Relaxed structures: Ge2Bi2Te5

In Ge2Bi2Te5, one Te atom in 20 (next to 3 Bi and 3 Ge) was replaced by P or As. All runs used one cell of 36 atoms, in which the atoms and the lattice relaxed.

Ge2Bi2Te5 (P-3m1), relaxed in r2SCAN+rVV10 (VASP):
{"group": "P-3m1", "cell": {"a": 4.301, "c": 17.47}, "sites": [["Bi", "2c", 0, 0, 0.3121], ["Ge", "2d", "1/3", "2/3", 0.0966], ["Te", "1a", 0, 0, 0], ["Te", "2d", "1/3", "2/3", 0.4128], ["Te", "2d", "1/3", "2/3", 0.8093]]}

Ge2Bi2Te5 (P-3m1), relaxed in rev-vdW-DF2 (VASP):
{"group": "P-3m1", "cell": {"a": 4.326, "c": 17.312}, "sites": [["Bi", "2c", 0, 0, 0.3161], ["Ge", "2d", "1/3", "2/3", 0.0981], ["Te", "1a", 0, 0, 0], ["Te", "2d", "1/3", "2/3", 0.4189], ["Te", "2d", "1/3", "2/3", 0.8062]]}

Ge2Bi2Te5 (P-3m1), relaxed in LDA (CP2K):
{"group": "P-3m1", "cell": {"a": 4.263, "c": 16.988}, "sites": [["Bi", "2c", 0, 0, 0.3167], ["Ge", "2d", "1/3", "2/3", 0.9018], ["Te", "1a", 0, 0, 0], ["Te", "2d", "1/3", "2/3", 0.1934], ["Te", "2d", "1/3", "2/3", 0.5794]]}

P substituting for Te (next to 3 Bi and 3 Ge) in Ge2Bi2Te5 (P-3m1), 1 in 20, relaxed in r2SCAN+rVV10 (VASP) (doubtful: two programs disagree under rev-vdW-DF2):
{"group": "P3m1", "cell": {"a": 8.532, "c": 17.35}, "sites": [["Bi", "1c", "2/3", "1/3", 0.321], ["Bi", "1c", "2/3", "1/3", 0.6831], ["Bi", "3d", 0.1642, 0.3284, 0.6913], ["Bi", "3d", 0.1689, 0.3379, 0.3131], ["Ge", "1a", 0, 0, 0.1033], ["Ge", "1b", "1/3", "2/3", 0.9029], ["Ge", "3d", 0.2825, 0.1413, 0.8904], ["Ge", "3d", 0.5083, 0.0165, 0.0913], ["P", "1a", 0, 0, 0.811], ["Te", "1a", 0, 0, 0.4166], ["Te", "1b", "1/3", "2/3", 0.1946], ["Te", "1b", "1/3", "2/3", 0.5925], ["Te", "1c", "2/3", "1/3", 0.9995], ["Te", "3d", 0.0026, 0.5013, 0.4198], ["Te", "3d", 0.1659, 0.3319, 0.9997], ["Te", "3d", 0.329, 0.1645, 0.5842], ["Te", "3d", 0.3345, 0.1673, 0.1939], ["Te", "3d", 0.5009, 0.0018, 0.8082]]}

P substituting for Te (next to 3 Bi and 3 Ge) in Ge2Bi2Te5 (P-3m1), 1 in 20, relaxed in rev-vdW-DF2 (VASP) (doubtful: two programs disagree under rev-vdW-DF2):
{"group": "P3m1", "cell": {"a": 8.577, "c": 17.225}, "sites": [["Bi", "1c", "2/3", "1/3", 0.324], ["Bi", "1c", "2/3", "1/3", 0.6798], ["Bi", "3d", 0.1636, 0.3272, 0.6885], ["Bi", "3d", 0.169, 0.3381, 0.3163], ["Ge", "1a", 0, 0, 0.1035], ["Ge", "1b", "1/3", "2/3", 0.901], ["Ge", "3d", 0.2846, 0.1423, 0.8893], ["Ge", "3d", 0.5081, 0.0161, 0.0924], ["P", "1a", 0, 0, 0.8073], ["Te", "1a", 0, 0, 0.4213], ["Te", "1b", "1/3", "2/3", 0.1962], ["Te", "1b", "1/3", "2/3", 0.5879], ["Te", "1c", "2/3", "1/3", 0.9976], ["Te", "3d", 0.003, 0.5015, 0.4251], ["Te", "3d", 0.1658, 0.3316, 0.0001], ["Te", "3d", 0.3288, 0.1644, 0.5793], ["Te", "3d", 0.3352, 0.1676, 0.1967], ["Te", "3d", 0.5011, 0.0022, 0.8062]]}

P substituting for Te (next to 3 Bi and 3 Ge) in Ge2Bi2Te5 (P-3m1), 1 in 20, relaxed in LDA (CP2K):
{"group": "P3m1", "cell": {"a": 8.448, "c": 16.923}, "sites": [["Bi", "1c", "2/3", "1/3", 0.3243], ["Bi", "1c", "2/3", "1/3", 0.6796], ["Bi", "3d", 0.1634, 0.3268, 0.6884], ["Bi", "3d", 0.169, 0.338, 0.3162], ["Ge", "1a", 0, 0, 0.1033], ["Ge", "1b", "1/3", "2/3", 0.9007], ["Ge", "3d", 0.2855, 0.1427, 0.8897], ["Ge", "3d", 0.5079, 0.0158, 0.0926], ["P", "1a", 0, 0, 0.8085], ["Te", "1a", 0, 0, 0.4222], ["Te", "1b", "1/3", "2/3", 0.1951], ["Te", "1b", "1/3", "2/3", 0.587], ["Te", "1c", "2/3", "1/3", 0.9974], ["Te", "3d", 0.0032, 0.5016, 0.4261], ["Te", "3d", 0.1659, 0.3317, 0.0001], ["Te", "3d", 0.3288, 0.1644, 0.5781], ["Te", "3d", 0.3352, 0.1676, 0.1959], ["Te", "3d", 0.5011, 0.0023, 0.8069]]}

As substituting for Te (next to 3 Bi and 3 Ge) in Ge2Bi2Te5 (P-3m1), 1 in 20, relaxed in r2SCAN+rVV10 (VASP):
{"group": "P3m1", "cell": {"a": 8.535, "c": 17.378}, "sites": [["As", "1a", 0, 0, 0.8084], ["Bi", "1c", "2/3", "1/3", 0.3205], ["Bi", "1c", "2/3", "1/3", 0.6841], ["Bi", "3d", 0.1642, 0.3283, 0.6898], ["Bi", "3d", 0.1685, 0.3371, 0.3131], ["Ge", "1a", 0, 0, 0.1031], ["Ge", "1b", "1/3", "2/3", 0.9042], ["Ge", "3d", 0.2956, 0.1478, 0.8923], ["Ge", "3d", 0.5066, 0.0132, 0.092], ["Te", "1a", 0, 0, 0.4164], ["Te", "1b", "1/3", "2/3", 0.1944], ["Te", "1b", "1/3", "2/3", 0.5902], ["Te", "1c", "2/3", "1/3", 0], ["Te", "3d", 0.0028, 0.5014, 0.4193], ["Te", "3d", 0.1662, 0.3324, 0.0002], ["Te", "3d", 0.3304, 0.1652, 0.584], ["Te", "3d", 0.3346, 0.1673, 0.1939], ["Te", "3d", 0.5006, 0.0012, 0.8082]]}

As substituting for Te (next to 3 Bi and 3 Ge) in Ge2Bi2Te5 (P-3m1), 1 in 20, relaxed in rev-vdW-DF2 (VASP):
{"group": "P3m1", "cell": {"a": 8.587, "c": 17.233}, "sites": [["As", "1a", 0, 0, 0.8051], ["Bi", "1c", "2/3", "1/3", 0.3236], ["Bi", "1c", "2/3", "1/3", 0.6807], ["Bi", "3d", 0.1637, 0.3273, 0.6866], ["Bi", "3d", 0.1686, 0.3372, 0.3165], ["Ge", "1a", 0, 0, 0.1035], ["Ge", "1b", "1/3", "2/3", 0.9028], ["Ge", "3d", 0.2985, 0.1492, 0.8912], ["Ge", "3d", 0.5063, 0.0126, 0.0933], ["Te", "1a", 0, 0, 0.4213], ["Te", "1b", "1/3", "2/3", 0.1961], ["Te", "1b", "1/3", "2/3", 0.5851], ["Te", "1c", "2/3", "1/3", 0.9984], ["Te", "3d", 0.003, 0.5015, 0.4247], ["Te", "3d", 0.1661, 0.3322, 0.0005], ["Te", "3d", 0.3304, 0.1652, 0.5788], ["Te", "3d", 0.335, 0.1675, 0.1968], ["Te", "3d", 0.5006, 0.0013, 0.8061]]}

As substituting for Te (next to 3 Bi and 3 Ge) in Ge2Bi2Te5 (P-3m1), 1 in 20, relaxed in LDA (CP2K):
{"group": "P3m1", "cell": {"a": 8.456, "c": 16.932}, "sites": [["As", "1a", 0, 0, 0.806], ["Bi", "1c", "2/3", "1/3", 0.3236], ["Bi", "1c", "2/3", "1/3", 0.6801], ["Bi", "3d", 0.1635, 0.3269, 0.6868], ["Bi", "3d", 0.1686, 0.3372, 0.3165], ["Ge", "1a", 0, 0, 0.1028], ["Ge", "1b", "1/3", "2/3", 0.9019], ["Ge", "3d", 0.298, 0.149, 0.8916], ["Ge", "3d", 0.5063, 0.0127, 0.0935], ["Te", "1a", 0, 0, 0.4224], ["Te", "1b", "1/3", "2/3", 0.1951], ["Te", "1b", "1/3", "2/3", 0.5848], ["Te", "1c", "2/3", "1/3", 0.998], ["Te", "3d", 0.0032, 0.5016, 0.4257], ["Te", "3d", 0.1661, 0.3321, 0.0005], ["Te", "3d", 0.33, 0.165, 0.5777], ["Te", "3d", 0.3351, 0.1676, 0.196], ["Te", "3d", 0.5007, 0.0014, 0.8068]]}
